Relaxed structures: CaTiO3

In CaTiO3, one O atom in 24 (5-fold site) was replaced by H or As. All runs used one cell of 40 atoms, in which the atoms and the lattice relaxed.

H substituting for O (5-fold site) in CaTiO3 (Pnma), 1 in 24, relaxed in r2SCAN:
40
Lattice="-5.4531 -0.0053 -5.3689 5.4537 -0.0023 -5.3695 -0.0018 -7.6353 -5.3747" pbc="T T T"
O -1.145 -7.409 -14.556
Ca 0.198 -5.79 -13.519
Ti 2.714 -7.628 -13.425
O -0.081 -5.698 -11.193
Ti 0.002 -7.616 -10.742
Ca -2.524 -5.759 -10.738
Ca 2.961 -5.74 -10.684
Ti -0.034 -3.839 -10.67
O 0.144 -1.95 -10.378
O 1.591 -4.114 -9.657
O -3.873 -7.34 -9.622
O 1.577 -7.341 -9.628
O -3.882 -4.119 -9.579
O -1.155 -7.292 -9.184
O -1.124 -4.167 -9.154
O 4.313 -4.117 -9.171
O -2.664 -1.953 -8.436
O 2.837 -1.898 -8.45
Ca 0.275 -5.768 -8.069
Ti -2.656 -3.857 -8.098
Ti 2.741 -3.815 -8.058
Ti -2.721 -0.022 -8.057
Ca -0.211 -1.882 -8.002
O 2.639 -5.731 -7.678
O -2.899 -5.696 -7.609
H -4.319 -3.508 -6.935
O 1.147 -3.522 -6.927
O 1.141 -0.311 -6.932
O -1.626 -3.523 -6.487
O 3.908 -3.504 -6.496
O -1.585 -0.288 -6.495
O 3.872 -0.295 -6.499
O -0.098 -5.73 -5.758
Ti -0.011 -3.808 -5.365
Ca -2.906 -1.871 -5.371
Ca 2.474 -1.888 -5.426
O 0.071 -1.9 -4.966
Ca -0.255 -1.869 -2.653
O 1.138 -0.295 -1.575
Ti 0.002 -0.004 -0.02

H substituting for O (5-fold site) in CaTiO3 (Pnma), 1 in 24, relaxed in PBEsol:
40
Lattice="-5.4392 -0.0052 -5.3433 5.4394 -0.002 -5.3435 -0.0021 -7.6028 -5.3486" pbc="T T T"
O -1.137 -7.373 -14.482
Ca 0.207 -5.763 -13.458
Ti 2.708 -7.592 -13.36
O -0.086 -5.674 -11.149
Ti 0.002 -7.584 -10.692
Ca -2.507 -5.735 -10.684
Ca 2.962 -5.713 -10.63
Ti -0.034 -3.825 -10.618
O 0.148 -1.942 -10.321
O -3.859 -7.301 -9.582
O 1.579 -7.302 -9.586
O 1.592 -4.102 -9.615
O -3.87 -4.11 -9.534
O -1.148 -7.251 -9.135
O -1.118 -4.16 -9.105
O 4.305 -4.108 -9.123
O -2.653 -1.946 -8.405
O 2.835 -1.89 -8.419
Ti -2.65 -3.84 -8.06
Ca 0.283 -5.745 -8.032
Ti 2.731 -3.794 -8.02
Ca -0.223 -1.872 -7.961
Ti -2.718 -0.019 -8.016
O -2.898 -5.674 -7.561
O 2.628 -5.708 -7.632
H -4.309 -3.486 -6.904
O 1.141 -3.499 -6.898
O 1.132 -0.318 -6.904
O -1.625 -3.501 -6.451
O 3.895 -3.482 -6.461
O -1.585 -0.295 -6.457
O 3.858 -0.302 -6.463
O -0.102 -5.705 -5.74
Ca 2.458 -1.879 -5.402
Ti -0.013 -3.791 -5.339
Ca -2.913 -1.864 -5.35
O 0.077 -1.892 -4.932
Ca -0.265 -1.861 -2.636
O 1.131 -0.302 -1.574
Ti 0.001 -0.004 -0.018

H substituting for O (5-fold site) in CaTiO3 (Pnma), 1 in 24, relaxed in r2SCAN+rVV10:
40
Lattice="-5.4423 -0.0057 -5.3586 5.4383 -0.0023 -5.3545 -0.0043 -7.6182 -5.3622" pbc="T T T"
O -1.145 -7.394 -14.521
Ca 0.191 -5.779 -13.487
O -0.084 -5.686 -11.17
Ti -0.001 -7.6 -10.72
Ca -2.521 -5.743 -10.714
Ca 2.952 -5.728 -10.656
Ti -0.038 -3.831 -10.649
O 0.141 -1.945 -10.351
O -3.864 -7.321 -9.606
O 1.573 -7.324 -9.608
O -3.873 -4.113 -9.562
O 1.589 -4.106 -9.637
O -1.154 -7.271 -9.159
O -1.123 -4.158 -9.129
O 4.303 -4.111 -9.143
O -2.665 -1.95 -8.418
O 2.828 -1.894 -8.431
Ca 0.271 -5.753 -8.051
Ti -2.656 -3.848 -8.079
Ti -2.733 -7.605 -8.037
Ti 2.727 -3.802 -8.041
Ca -0.219 -1.88 -7.985
Ti -2.723 -0.019 -8.036
O 2.632 -5.719 -7.658
O -2.897 -5.686 -7.588
H -4.315 -3.501 -6.924
O 1.138 -3.513 -6.916
O 1.13 -0.314 -6.921
O -1.628 -3.515 -6.467
O 3.893 -3.494 -6.474
O -1.587 -0.289 -6.476
O 3.856 -0.298 -6.477
O -0.1 -5.717 -5.749
Ti -0.015 -3.801 -5.352
Ca -2.903 -1.867 -5.36
Ca 2.465 -1.885 -5.41
O 0.068 -1.896 -4.951
Ca -0.253 -1.868 -2.646
O 1.131 -0.296 -1.577
Ti 0.002 -0.004 -0.016

As substituting for O (5-fold site) in CaTiO3 (Pnma), 1 in 24, spin-polarized, relaxed in r2SCAN:
40
Lattice="-5.5329 0.0015 -5.399 5.7614 -0.0044 -5.6325 0.1187 -7.5918 -5.5182" pbc="T T T"
O -0.952 -7.206 -14.932
Ca 0.476 -5.69 -13.917
Ti -2.363 -7.558 -13.844
Ti 2.962 -7.539 -13.756
O 0.087 -5.715 -11.502
Ti 0.236 -7.476 -10.985
Ca -2.379 -5.788 -10.991
Ca 3.294 -5.62 -11.043
Ti -0.05 -3.702 -10.863
O 0.145 -1.895 -10.427
O 1.824 -7.279 -9.894
O -3.658 -4.132 -9.925
O -3.811 -7.341 -9.772
O 1.786 -4.228 -9.732
O 4.67 -4.043 -9.609
O -0.99 -7.359 -9.531
O -0.898 -4.371 -9.318
O -2.374 -1.93 -8.803
O 3.074 -1.918 -8.681
Ti -2.501 -3.792 -8.53
Ti 2.811 -3.792 -8.298
Ca 0.495 -5.805 -8.236
Ca -0.043 -1.882 -8.093
O 2.9 -5.758 -7.872
O -2.781 -5.701 -7.8
O 1.386 -3.503 -7.148
O 1.365 -0.272 -7.142
As -4.19 -3.381 -6.929
O 4.156 -0.301 -6.798
O -1.271 -3.485 -6.732
O -1.452 -0.344 -6.732
O 4.028 -3.541 -6.575
O 0.038 -5.744 -5.884
Ca 2.626 -1.862 -5.687
Ti 0.04 -3.771 -5.509
Ca -2.658 -1.713 -5.338
O 0.256 -1.891 -5.145
Ca -0.403 -1.743 -2.885
O 1.147 -0.373 -1.548
Ti 0.037 -0.042 -0.108

As substituting for O (5-fold site) in CaTiO3 (Pnma), 1 in 24, spin-polarized, relaxed in PBEsol:
40
Lattice="-5.5152 0.0007 -5.3776 5.7137 -0.0035 -5.5801 0.1025 -7.5634 -5.4813" pbc="T T T"
O -0.974 -7.179 -14.841
Ti -2.394 -7.538 -13.758
Ca 0.443 -5.663 -13.824
Ti 2.92 -7.502 -13.663
O 0.05 -5.688 -11.43
Ca 3.252 -5.604 -10.958
Ti 0.203 -7.453 -10.918
Ca -2.388 -5.766 -10.928
Ti -0.075 -3.694 -10.791
O 0.132 -1.884 -10.353
O -3.67 -4.121 -9.875
O 1.787 -7.247 -9.821
O -3.814 -7.301 -9.72
O 1.753 -4.216 -9.679
O -1.023 -7.328 -9.452
O 4.608 -4.03 -9.512
O -0.91 -4.38 -9.251
O -2.378 -1.919 -8.763
O 3.026 -1.905 -8.615
Ti -2.506 -3.776 -8.487
Ca 0.483 -5.793 -8.183
Ti 2.788 -3.782 -8.246
Ca -0.061 -1.872 -8.035
O 2.858 -5.736 -7.81
O -2.797 -5.667 -7.741
O 1.352 -3.487 -7.093
O 1.332 -0.273 -7.083
As -4.178 -3.363 -6.892
O -1.297 -3.461 -6.691
O -1.461 -0.345 -6.684
O 4.114 -0.299 -6.738
O 3.99 -3.52 -6.531
O 0.017 -5.718 -5.853
Ca 2.587 -1.858 -5.654
Ti 0.025 -3.757 -5.479
Ca -2.677 -1.699 -5.308
O 0.238 -1.882 -5.1
Ca -0.417 -1.744 -2.861
O 1.15 -0.394 -1.542
Ti 0.033 -0.045 -0.098

As substituting for O (5-fold site) in CaTiO3 (Pnma), 1 in 24, spin-polarized, relaxed in r2SCAN+rVV10:
40
Lattice="-5.5176 0.0026 -5.3951 5.7155 -0.0034 -5.5976 0.1033 -7.5745 -5.4973" pbc="T T T"
O -0.982 -7.195 -14.889
Ca 0.43 -5.674 -13.869
Ti -2.397 -7.553 -13.793
Ti 2.93 -7.511 -13.707
O 0.052 -5.695 -11.462
Ti 0.21 -7.46 -10.954
Ca -2.402 -5.779 -10.964
Ca 3.245 -5.614 -10.995
Ti -0.078 -3.701 -10.825
O 0.117 -1.887 -10.394
O 1.781 -7.259 -9.851
O -3.673 -4.125 -9.899
O -3.827 -7.315 -9.747
O 1.748 -4.214 -9.697
O -1.033 -7.339 -9.487
O 4.597 -4.023 -9.547
O -0.913 -4.369 -9.279
O -2.381 -1.921 -8.788
O 3.017 -1.907 -8.632
Ti -2.51 -3.781 -8.507
Ti 2.795 -3.792 -8.273
Ca 0.47 -5.797 -8.201
Ca -0.045 -1.876 -8.073
O -2.79 -5.678 -7.774
O 2.872 -5.743 -7.842
O 1.353 -3.503 -7.11
O 1.335 -0.263 -7.105
As -4.19 -3.362 -6.918
O 4.118 -0.293 -6.766
O -1.292 -3.464 -6.708
O -1.46 -0.341 -6.711
O 3.987 -3.532 -6.543
O 0.016 -5.724 -5.86
Ca 2.6 -1.853 -5.671
Ti 0.034 -3.765 -5.501
Ca -2.628 -1.74 -5.323
O 0.23 -1.883 -5.12
Ca -0.408 -1.735 -2.868
O 1.154 -0.367 -1.549
Ti 0.045 -0.046 -0.092
